Relaxed structures: MgNiP

In MgNiP, one P atom in 8 was replaced by B or Te. All runs used one cell of 24 atoms, in which the atoms and the lattice relaxed.

MgNiP (P63/mmc), relaxed in r2SCAN (our DFT code):
{"group": "P6_3/mmc", "cell": {"a": 3.73, "c": 7.394}, "sites": [["Mg", "2a", 0, 0, 0], ["Ni", "2d", "1/3", "2/3", 0.75], ["P", "2c", "1/3", "2/3", 0.25]]}

MgNiP (P63/mmc), relaxed in PBEsol (our DFT code):
{"group": "P6_3/mmc", "cell": {"a": 3.729, "c": 7.313}, "sites": [["Mg", "2a", 0, 0, 0], ["Ni", "2d", "1/3", "2/3", 0.75], ["P", "2c", "1/3", "2/3", 0.25]]}

MgNiP (P63/mmc), relaxed in AM05 (VASP):
{"group": "P6_3/mmc", "cell": {"a": 3.732, "c": 7.268}, "sites": [["Mg", "2a", 0, 0, 0], ["Ni", "2c", "1/3", "2/3", 0.25], ["P", "2d", "1/3", "2/3", 0.75]]}

MgNiP (P63/mmc), relaxed in mBEEF (VASP):
{"group": "P6_3/mmc", "cell": {"a": 3.734, "c": 7.278}, "sites": [["Mg", "2a", 0, 0, 0], ["Ni", "2d", "1/3", "2/3", 0.75], ["P", "2c", "1/3", "2/3", 0.25]]}

MgNiP (P63/mmc), relaxed in HSE06 (our DFT code):
{"group": "P6_3/mmc", "cell": {"a": 3.736, "c": 7.319}, "sites": [["Mg", "2a", 0, 0, 0], ["Ni", "2d", "1/3", "2/3", 0.75], ["P", "2c", "1/3", "2/3", 0.25]]}

MgNiP (P63/mmc), relaxed in HISS (our DFT code):
{"group": "P6_3/mmc", "cell": {"a": 3.721, "c": 7.322}, "sites": [["Mg", "2a", 0, 0, 0], ["Ni", "2d", "1/3", "2/3", 0.75], ["P", "2c", "1/3", "2/3", 0.25]]}

B substituting for P in MgNiP (P63/mmc), 1 in 8, relaxed in r2SCAN (our DFT code):
{"group": "P-6m2", "cell": {"a": 7.386, "c": 7.378}, "sites": [["B", "1a", 0, 0, 0], ["Mg", "2h", "1/3", "2/3", 0.251], ["Mg", "6n", 0.3281, 0.1641, 0.2477], ["Ni", "1b", 0, 0, 0.5], ["Ni", "1e", "2/3", "1/3", 0], ["Ni", "3j", 0.155, 0.3101, 0], ["Ni", "3k", 0.5002, 0.0004, 0.5], ["P", "1f", "2/3", "1/3", 0.5], ["P", "3j", 0.0045, 0.5022, 0], ["P", "3k", 0.167, 0.334, 0.5]]}

B substituting for P in MgNiP (P63/mmc), 1 in 8, relaxed in PBEsol (our DFT code):
{"group": "P-6m2", "cell": {"a": 7.383, "c": 7.308}, "sites": [["B", "1b", 0, 0, 0.5], ["Mg", "2h", "1/3", "2/3", 0.2493], ["Mg", "6n", 0.3274, 0.1637, 0.2531], ["Ni", "1a", 0, 0, 0], ["Ni", "1f", "2/3", "1/3", 0.5], ["Ni", "3j", 0.5002, 0.0004, 0], ["Ni", "3k", 0.1555, 0.311, 0.5], ["P", "1e", "2/3", "1/3", 0], ["P", "3j", 0.167, 0.3339, 0], ["P", "3k", 0.0045, 0.5023, 0.5]]}

B substituting for P in MgNiP (P63/mmc), 1 in 8, relaxed in AM05 (VASP):
{"group": "P-6m2", "cell": {"a": 7.387, "c": 7.267}, "sites": [["B", "1a", 0, 0, 0], ["Mg", "2h", "1/3", "2/3", 0.2503], ["Mg", "6n", 0.3278, 0.1639, 0.2469], ["Ni", "1b", 0, 0, 0.5], ["Ni", "1e", "2/3", "1/3", 0], ["Ni", "3j", 0.1555, 0.3111, 0], ["Ni", "3k", 0.5002, 0.0004, 0.5], ["P", "1f", "2/3", "1/3", 0.5], ["P", "3j", 0.0044, 0.5022, 0], ["P", "3k", 0.167, 0.3339, 0.5]]}

B substituting for P in MgNiP (P63/mmc), 1 in 8, relaxed in mBEEF (VASP):
{"group": "P-6m2", "cell": {"a": 7.393, "c": 7.274}, "sites": [["B", "1a", 0, 0, 0], ["Mg", "2h", "1/3", "2/3", 0.2508], ["Mg", "6n", 0.3292, 0.1646, 0.2474], ["Ni", "1b", 0, 0, 0.5], ["Ni", "1e", "2/3", "1/3", 0], ["Ni", "3j", 0.1548, 0.3096, 0], ["Ni", "3k", 0.5001, 0.0001, 0.5], ["P", "1f", "2/3", "1/3", 0.5], ["P", "3j", 0.0046, 0.5023, 0], ["P", "3k", 0.167, 0.3339, 0.5]]}

B substituting for P in MgNiP (P63/mmc), 1 in 8, relaxed in HSE06 (our DFT code):
{"group": "P-6m2", "cell": {"a": 7.405, "c": 7.29}, "sites": [["B", "1a", 0, 0, 0], ["Mg", "2h", "1/3", "2/3", 0.2516], ["Mg", "6n", 0.3331, 0.1666, 0.2492], ["Ni", "1b", 0, 0, 0.5], ["Ni", "1e", "2/3", "1/3", 0], ["Ni", "3j", 0.1531, 0.3062, 0], ["Ni", "3k", 0.0001, 0.5001, 0.5], ["P", "1f", "2/3", "1/3", 0.5], ["P", "3j", 0.0055, 0.5027, 0], ["P", "3k", 0.1666, 0.3333, 0.5]]}

B substituting for P in MgNiP (P63/mmc), 1 in 8, relaxed in HISS (our DFT code):
{"group": "P-6m2", "cell": {"a": 7.386, "c": 7.258}, "sites": [["B", "1f", "2/3", "1/3", 0.5], ["Mg", "2h", "1/3", "2/3", 0.2477], ["Mg", "6n", 0.3302, 0.1651, 0.2495], ["Ni", "1b", 0, 0, 0.5], ["Ni", "1e", "2/3", "1/3", 0], ["Ni", "3j", 0.1669, 0.3339, 0], ["Ni", "3k", 0.5148, 0.0295, 0.5], ["P", "1a", 0, 0, 0], ["P", "3j", 0.5003, 0.0005, 0], ["P", "3k", 0.1695, 0.3391, 0.5]]}

Te substituting for P in MgNiP (P63/mmc), 1 in 8, relaxed in r2SCAN (our DFT code):
{"group": "P-6m2", "cell": {"a": 7.577, "c": 7.474}, "sites": [["Mg", "2h", "1/3", "2/3", 0.2375], ["Mg", "6n", 0.3529, 0.1765, 0.2381], ["Ni", "1a", 0, 0, 0], ["Ni", "1f", "2/3", "1/3", 0.5], ["Ni", "3j", 0.0029, 0.5015, 0], ["Ni", "3k", 0.1846, 0.3691, 0.5], ["P", "1e", "2/3", "1/3", 0], ["P", "3j", 0.1663, 0.3326, 0], ["P", "3k", 0.5058, 0.0115, 0.5], ["Te", "1b", 0, 0, 0.5]]}

Te substituting for P in MgNiP (P63/mmc), 1 in 8, relaxed in PBEsol (our DFT code):
{"group": "P-6m2", "cell": {"a": 7.568, "c": 7.407}, "sites": [["Mg", "2h", "1/3", "2/3", 0.2601], ["Mg", "6n", 0.3148, 0.1574, 0.2611], ["Ni", "1a", 0, 0, 0], ["Ni", "1f", "2/3", "1/3", 0.5], ["Ni", "3j", 0.0338, 0.5169, 0], ["Ni", "3k", 0.1681, 0.3361, 0.5], ["P", "1b", 0, 0, 0.5], ["P", "3j", 0.1614, 0.3229, 0], ["P", "3k", 0.5004, 0.0007, 0.5], ["Te", "1e", "2/3", "1/3", 0]]}

Te substituting for P in MgNiP (P63/mmc), 1 in 8, relaxed in AM05 (VASP):
{"group": "P-6m2", "cell": {"a": 7.572, "c": 7.369}, "sites": [["Mg", "2h", "1/3", "2/3", 0.2602], ["Mg", "6n", 0.3519, 0.176, 0.261], ["Ni", "1b", 0, 0, 0.5], ["Ni", "1e", "2/3", "1/3", 0], ["Ni", "3j", 0.1834, 0.3668, 0], ["Ni", "3k", 0.0029, 0.5014, 0.5], ["P", "1f", "2/3", "1/3", 0.5], ["P", "3j", 0.5051, 0.0103, 0], ["P", "3k", 0.1663, 0.3326, 0.5], ["Te", "1a", 0, 0, 0]]}

Te substituting for P in MgNiP (P63/mmc), 1 in 8, relaxed in mBEEF (VASP):
{"group": "P-6m2", "cell": {"a": 7.576, "c": 7.36}, "sites": [["Mg", "2h", "1/3", "2/3", 0.2406], ["Mg", "6n", 0.3538, 0.1769, 0.2387], ["Ni", "1a", 0, 0, 0], ["Ni", "1f", "2/3", "1/3", 0.5], ["Ni", "3j", 0.0041, 0.5021, 0], ["Ni", "3k", 0.1823, 0.3645, 0.5], ["P", "1e", "2/3", "1/3", 0], ["P", "3j", 0.1663, 0.3327, 0], ["P", "3k", 0.5051, 0.0102, 0.5], ["Te", "1b", 0, 0, 0.5]]}

Te substituting for P in MgNiP (P63/mmc), 1 in 8, relaxed in HSE06 (our DFT code):
{"group": "P-6m2", "cell": {"a": 7.591, "c": 7.4}, "sites": [["Mg", "2i", "2/3", "1/3", 0.2336], ["Mg", "6n", 0.1564, 0.3127, 0.2371], ["Ni", "1b", 0, 0, 0.5], ["Ni", "1c", "1/3", "2/3", 0], ["Ni", "3j", 0.3371, 0.1685, 0], ["Ni", "3k", 0.5208, 0.0415, 0.5], ["P", "1a", 0, 0, 0], ["P", "3j", 0.0009, 0.5004, 0], ["P", "3k", 0.3186, 0.1593, 0.5], ["Te", "1d", "1/3", "2/3", 0.5]]}

Te substituting for P in MgNiP (P63/mmc), 1 in 8, relaxed in HISS (our DFT code):
{"group": "P-6m2", "cell": {"a": 7.56, "c": 7.506}, "sites": [["Mg", "2h", "1/3", "2/3", 0.2818], ["Mg", "6n", 0.3572, 0.1786, 0.2669], ["Ni", "1b", 0, 0, 0.5], ["Ni", "1e", "2/3", "1/3", 0], ["Ni", "3j", 0.1986, 0.3972, 0], ["Ni", "3k", 0.0021, 0.5011, 0.5], ["P", "1f", "2/3", "1/3", 0.5], ["P", "3j", 0.5114, 0.0228, 0], ["P", "3k", 0.1659, 0.3318, 0.5], ["Te", "1a", 0, 0, 0]]}
